Relaxed structures: NaSbF6

In NaSbF6, every Sb atom was replaced by P or As. Each began in the structure of NaSbF6, and the atoms and the lattice relaxed within its symmetry.

NaSbF6 (Fm-3m), relaxed in PBE (SIESTA):
{"group": "Fm-3m", "cell": {"a": 8.5}, "sites": [["F", "24e", 0, 0, 0.2284], ["Na", "4b", 0, 0, 0.5], ["Sb", "4a", 0, 0, 0]]}

NaPF6 (Fm-3m), relaxed in PBEsol (Quantum ESPRESSO):
{"group": "Fm-3m", "cell": {"a": 7.872}, "sites": [["F", "24e", 0, 0, 0.2067], ["Na", "4b", 0, 0, 0.5], ["P", "4a", 0, 0, 0]]}

NaPF6 (Fm-3m), relaxed in PBE (SIESTA):
{"group": "Fm-3m", "cell": {"a": 7.884}, "sites": [["F", "24e", 0, 0, 0.2088], ["Na", "4b", 0, 0, 0.5], ["P", "4a", 0, 0, 0]]}

NaAsF6 (Fm-3m), relaxed in PBEsol (Quantum ESPRESSO):
{"group": "Fm-3m", "cell": {"a": 8.158}, "sites": [["As", "4a", 0, 0, 0], ["F", "24e", 0, 0, 0.2168], ["Na", "4b", 0, 0, 0.5]]}

NaAsF6 (Fm-3m), relaxed in PBE (SIESTA):
{"group": "Fm-3m", "cell": {"a": 8.194}, "sites": [["As", "4a", 0, 0, 0], ["F", "24e", 0, 0, 0.2179], ["Na", "4b", 0, 0, 0.5]]}

NaAsF6 (Fm-3m), held on the lattice of NaSbF6, relaxed in PBEsol (Quantum ESPRESSO):
{"group": "Fm-3m", "cell": {"a": 8.427}, "sites": [["As", "4a", 0, 0, 0], ["F", "24e", 0, 0, 0.2105], ["Na", "4b", 0, 0, 0.5]]}

NaAsF6 (Fm-3m), held on the lattice of NaSbF6, relaxed in PBE (SIESTA):
{"group": "Fm-3m", "cell": {"a": 8.501}, "sites": [["As", "4a", 0, 0, 0], ["F", "24e", 0, 0, 0.2111], ["Na", "4b", 0, 0, 0.5]]}
